Crystal record: Na2Mg2CS (P4mm)

The starting structure is that of NaZnAs (P4/nmm), with Zn replaced by Mg and As replaced by equal parts of C and S in one ordered arrangement.

Method
Quantum ESPRESSO relaxed the cell in PBEsol, with GBRV 1.5 ultrasoft PBEsol pseudopotentials, cutoffs of 50 Ry for the orbitals and 400 Ry for the density, and Gaussian smearing of 0.02 eV. That geometry also served for G0W0@LDA (ABINIT). A copy was also relaxed with the machine-learned potential PET-MAD-S 1.6.

Computing times, on virtual CPUs of a shared server
Method | k-points | One run
PBEsol (Quantum ESPRESSO) | 6×6×4 | 2 min on 1 CPU
r2SCAN (Quantum ESPRESSO) | 6×6×4 | 4 min on 2 CPUs
HSE06@PBE (GPAW) | 4×4×2 | not given
G0W0@LDA (ABINIT) | 3×3×2 | not given
PET-MAD-S 1.6 | n/a | under 1 s on 1 CPU
One run is the wall time to compute the 6-atom cell from scratch, at fixed geometry with those k-points, plus any analysis of its bands, orbitals and charges, which differs between methods.

A machine-learned potential finds that this structure, once disturbed, distorts and gains at least 8 meV per atom. The G0W0@LDA k-mesh misses a band edge, which was reached by a step of 0.15 eV along the PBEsol bands. The formation energy's elemental references include diamond-cubic C and the S8 molecule.

Properties
Method | Band gap (eV) | Formation energy (eV/atom) | Volume per atom (Å³) | Bulk modulus (GPa)
PBEsol | 0.67 | −0.221 | 17.95 | 44
G0W0@LDA | 1.26 | n/a | n/a | n/a
PET-MAD-S 1.6 | n/a | −0.382 | 18.24 | 45

In PBEsol the gap is indirect; the valence edge is mainly C p. Local-orbital PBE+D3 in the program CP2K has no result, as it failed a test of convergence.

Stability
At 0 K, PBEsol finds no imaginary vibration at the zone centre, though PET-MAD-S 1.6 finds it unstable, with imaginary vibration in a supercell of 48 atoms (down to 66i cm⁻¹).

Structure
The crystal is tetragonal (P4mm). Its primitive cell in POSCAR format:
Na2Mg2CS
1.0
4.0806 0 0
0 4.0806 0
0 0 6.4697
C Na Mg S
1 2 2 1
Direct
0.5 0.5 0.8305
0 0 0.6259
0.5 0.5 0.4036
0.5 0 0.962
0 0.5 0.962
0 0 0.216